Crystal record: Hf4AlC3 (P63/mmc)

This crystal was built from Nb4AlC3 (P63/mmc) by replacing Nb by Hf.

Structure relaxed by PBE in the program Quantum ESPRESSO. Relaxed separately: the machine-learned potential PET-OMAD-S.

Computing times, on virtual CPUs of a shared server
Method | k-points | One run
PBE (Quantum ESPRESSO) | 11×11×1 | 1.9 min on 8 CPUs
PET-OMAD-S | n/a | under 1 s on 1 CPU
One run is the wall time to compute the 16-atom cell from scratch, at fixed geometry with those k-points, plus any analysis of its bands, orbitals and charges, which differs between methods.

The density of states is a broadened average over interpolated bands, and can be 20% or more from the value at the Fermi level itself. The formation energy's elemental references include diamond-cubic C.

The crystal is hexagonal (P63/mmc). Its primitive cell in extended XYZ format, in Å:
16
Lattice="2.8565 1.6492 0 -2.8565 1.6492 0 0 0 25.0048" pbc="T T T"
C -0.952 1.649 22.267
C 0.952 1.649 9.764
C 0.952 1.649 2.738
C 0 0 12.502
C -0.952 1.649 15.24
C 0 0 0
Al -0.952 1.649 6.251
Al 0.952 1.649 18.754
Hf 0 0 21.101
Hf 0 0 8.599
Hf 0 0 3.904
Hf 0 0 16.406
Hf 0.952 1.649 23.708
Hf -0.952 1.649 11.206
Hf -0.952 1.649 1.297
Hf 0.952 1.649 13.799

Method | Formation energy (eV/atom) | Volume per atom (Å³) | Bulk modulus (GPa) | Density of states within 0.4 eV of E_F (states/eV per atom)
PBE | −0.880 | 14.72 | n/a | 0.23
PET-OMAD-S | −0.882 | 14.35 | 160 | n/a

It has no band gap in PBE, and the states at the Fermi level are mainly Hf d.

At 0 K, PET-OMAD-S finds no imaginary vibration in a supercell of 64 atoms.